Computed properties of Ba2HfNbO6 (Fm-3m)

Ba2HfNbO6 was built from BaTiO3 (R3m) by replacing Ti by Nb, then making a 1 + 1 superlattice of Nb and Hf (111) planes.

Method
We optimised the atoms and lattice with plane-wave r2SCAN in VASP, keeping the symmetry. We then ran the hybrid HSE06 (VASP) on the result. For comparison we relaxed it with the machine-learned potential MACE-MPA-0.

Computing times, on virtual CPUs of a shared Intel Xeon server
Method | k-points | One run
r2SCAN (VASP) | 7×7×7 | not given
r2SCAN (GPAW) | 7×7×7 | 5.6 min on 8 CPUs
LAK (VASP) | 7×7×7 | not given
HSE06 (VASP) | 6×6×6 | not given
MACE-MPA-0 | n/a | under 1 s on 1 CPU
PBEsol+DMFT (w2dynamics) | 8×8×8 | not given
One run is the wall time to compute the 10-atom cell from scratch, at fixed geometry with those k-points, plus any analysis of its bands, orbitals and charges, which differs between methods. HSE06 (VASP) takes its exact exchange from every second k-point along each axis. DMFT's k-points and times are for primitive cells, which can have fewer atoms, and one run covers its bands and all the iterations of its loop.

HSE06 tends to make a metal's bands too wide and its moments too large, so a GGA is often nearer to measurement. The density of states is a broadened average over interpolated bands, and can be 20% or more from the value at the Fermi level itself.

Properties
Property | Method and value
Formation energy (eV/atom) | r2SCAN gives −3.428, MACE-MPA-0 gives −3.194
Volume per atom (Å³) | r2SCAN gives 14.10, MACE-MPA-0 gives 14.66
Bulk modulus (GPa) | MACE-MPA-0 gives 154
Density of states within 0.4 eV of E_F (states/eV per atom) | r2SCAN gives 0.25, HSE06 gives 0.21

It has no band gap in r2SCAN, and the states at the Fermi level are mainly Nb d. It has none in HSE06 either. Dynamical mean-field theory (PBEsol+DMFT in w2dynamics; U = 3.1 eV and J = 0.48 eV on Nb d; a static U of 8 eV on O p) describes the paramagnet at 600 K. Such results depend on U and J, and some true Mott insulators stay metals. The paramagnet is a Fermi liquid. It has a mass enhancement of 1.4 and no large unscreened d moment.

Stability
At 0 K, MACE-MPA-0 finds no imaginary vibration in a supercell of 80 atoms.

Structure
The crystal is cubic (Fm-3m). Its primitive cell in JSON:
{"lattice_angstrom": [[5.8418, -0.0001, -0.0001], [-2.9208, 5.0592, 0.0001], [-2.9208, 1.6864, 4.7699]], "species": ["O", "O", "O", "O", "O", "O", "Hf", "Nb", "Ba", "Ba"], "fractional": [[0.0058, 0.4995, 0.4995], [0.5005, 0.9942, 0.9942], [0.5005, 0.9942, 0.4995], [0.0058, 0.4995, 0.9942], [0.0058, 0.9942, 0.4995], [0.5005, 0.4995, 0.9942], [0.7532, 0.2468, 0.2468], [0.2532, 0.7468, 0.7468], [0.5032, 0.4968, 0.4968], [0.0032, 0.9968, 0.9968]]}